Crystal record: Mg8Pb3Ge (Pm-3m)

This crystal was modelled from Mg2Pb (Fm-3m) by replacing 25% of the Pb by Ge in an ordered pattern.

PBEsol: plane-wave DFT (VASP), gave the structure
HSE06: hybrid DFT (VASP), at the PBEsol geometry
PET-OMAD-S: machine-learned potential, relaxed for itself

Computing times, on virtual CPUs of a shared Intel Xeon server
Method | k-points | One run
PBEsol (VASP) | 5×5×5 | 1.7 min on 1 CPU
HSE06 (VASP) | 3×3×3 | 6.9 min on 2 CPUs
PET-OMAD-S | n/a | under 1 s on 1 CPU
One run is the wall time to compute the 12-atom cell from scratch, at fixed geometry with those k-points, plus any analysis of its bands, orbitals and charges, which differs between methods.

Spin-orbit coupling is left out of the properties listed below, though the crystal holds Pb. The thermal expansion is from quasi-harmonic theory to first order, for the perfect crystal. Against 85 measured crystals, PBEsol's mean coefficient was typically 8% off in insulators and 12% in metals, mostly too low, and one time in ten a quarter off or more. The phonons were computed in supercells, with k-meshes of their own. The learned potential's expansion is only a rough guide: typically 10% off PBEsol's, and at times a third or more.

The crystal is cubic (Pm-3m). Its primitive cell in extended XYZ format, in Å:
12
Lattice="0 0 -6.7103 0 -6.7103 0 -6.7103 0 0" pbc="T T T"
Mg -1.635 -1.635 -1.635
Mg -5.075 -5.075 -1.635
Mg -5.075 -1.635 -5.075
Mg -1.635 -5.075 -5.075
Mg -5.075 -5.075 -5.075
Mg -1.635 -1.635 -5.075
Mg -1.635 -5.075 -1.635
Mg -5.075 -1.635 -1.635
Ge 0 0 0
Pb -3.355 -3.355 0
Pb -3.355 0 -3.355
Pb 0 -3.355 -3.355

Band gap (eV): PBEsol gives 0.00, HSE06 gives 0.18
Formation energy (eV/atom): PBEsol gives −0.127
Volume per atom (Å³): PBEsol gives 25.18, PET-OMAD-S gives 25.22
Mean linear thermal expansion coefficient at 300 K (10⁻⁶/K): PBEsol gives 18.1, PET-OMAD-S gives 16.4

It has no band gap in PBEsol.

At 0 K, PBEsol finds no imaginary vibration at the zone centre. Its PBEsol energy of mixing from Mg2Pb and Mg2Ge in the Fm-3m structure is +15 meV/atom.